Relaxed structures: Cu2CdGeTe4

In strained Cu2CdGeTe4, one Te atom in 20 (site 1 of 2) was replaced by P or As. All runs used one cell of 40 atoms, in which the atoms and the lattice normal to the strained plane relaxed.

Cu2CdGeTe4 (C2), under +0.75% of biaxial strain in the (110) plane, relaxed in PBE:
{"group": "C2", "cell": {"a": 8.701, "b": 12.497, "c": 6.189, "beta": 134.62}, "sites": [["Cd", "2a", 0, 0.4991, 0], ["Cu", "2a", 0, 0.9995, 0], ["Cu", "2b", 0, 0.2499, 0.5], ["Ge", "2b", 0, 0.7494, 0.5], ["Te", "4c", 0.225, 0.1291, 0.9859], ["Te", "4c", 0.2388, 0.872, 0.4638]]}

P substituting for Te (site 1 of 2) in Cu2CdGeTe4 (C2), under +0.75% of biaxial strain in the (110) plane, 1 in 20, relaxed in PBE:
40
Lattice="7.6456 -0.0121 8.5997 2.5644 -7.1946 -8.5929 -0.0241 10.8057 -4.31" pbc="T T T"
Te 3.831 2.633 -10.909
Cd 2.505 3.623 -8.593
Te 2.391 -4.587 -8.511
Ge 3.8 -0.012 -6.477
Cu 6.373 3.599 -6.477
Ge 1.279 7.227 -6.444
Te 3.898 2.707 -6.295
Te 2.567 -4.334 -4.391
Cu 5.058 -3.595 -4.292
Cd 7.618 0.07 -4.31
Te 7.675 2.915 -4.321
Cu 2.536 3.617 -4.282
Te 4.976 -1.005 -4.249
Te 2.479 6.202 -4.245
Cd 5.246 7.079 -4.053
Te 6.361 -4.58 -2.272
Te 3.892 2.672 -2.289
Ge 8.897 -3.597 -2.155
Cu 1.272 7.195 -2.169
Cu 3.856 0.031 -2.133
Ge 6.363 3.897 -2.122
Te 1.376 -0.857 -1.997
Te 9.007 -0.872 -2.01
P 6.448 6.277 -1.956
Cu 5.22 7.075 -0.228
Te 2.65 6.447 -0.085
Cu 10.189 -7.176 -0.002
Te 5.168 -0.83 -0.047
Cu 7.609 0.022 -0.01
Te 7.486 2.632 0.018
Cd 2.504 3.609 -0.003
Te 4.96 9.711 0.026
Te 8.907 -1.047 1.969
Te 6.384 6.247 1.968
Ge 3.83 -0.014 2.147
Cu 6.365 3.629 2.148
Cu 8.618 -3.759 2.161
Te 3.899 2.705 2.317
Te 7.708 2.838 4.233
Cd 7.62 -0.014 4.28

As substituting for Te (site 1 of 2) in Cu2CdGeTe4 (C2), under +0.75% of biaxial strain in the (110) plane, 1 in 20, relaxed in PBE:
40
Lattice="7.6548 -0.0074 8.6361 2.5552 -7.1993 -8.6224 -0.0287 10.8033 -4.318" pbc="T T T"
Te 3.815 2.627 -10.94
Te 2.396 -4.607 -8.551
Cd 2.495 3.606 -8.618
Ge 3.802 -0.01 -6.489
Cu 6.362 3.603 -6.471
Ge 1.265 7.216 -6.463
Te 3.891 2.708 -6.315
Te 2.583 -4.348 -4.391
Cu 5.068 -3.599 -4.302
Te 4.968 -1.013 -4.256
Cd 7.614 0.046 -4.313
Te 7.673 2.888 -4.335
Cu 2.534 3.615 -4.295
Te 2.459 6.197 -4.254
Cd 5.199 7.109 -4.111
Te 6.365 -4.582 -2.283
Te 3.876 2.653 -2.3
Ge 8.902 -3.601 -2.155
Cu 1.259 7.198 -2.178
Cu 3.84 0.025 -2.145
Ge 6.358 3.828 -2.122
Te 1.365 -0.869 -2.007
Te 9 -0.88 -2.005
As 6.462 6.323 -1.939
Te 5.161 -0.811 -0.055
Te 2.628 6.442 -0.087
Cu 5.146 7.135 -0.117
Cu 10.188 -7.19 0.004
Cu 7.61 0.005 -0.002
Te 7.49 2.608 0.032
Cd 2.515 3.602 -0.002
Te 4.955 9.745 0.046
Te 8.917 -1.026 1.991
Te 6.379 6.228 1.987
Cu 8.759 -3.682 2.169
Ge 3.824 -0.013 2.152
Cu 6.366 3.614 2.16
Te 3.898 2.704 2.322
Cd 7.631 -0.007 4.308
Te 7.714 2.843 4.253
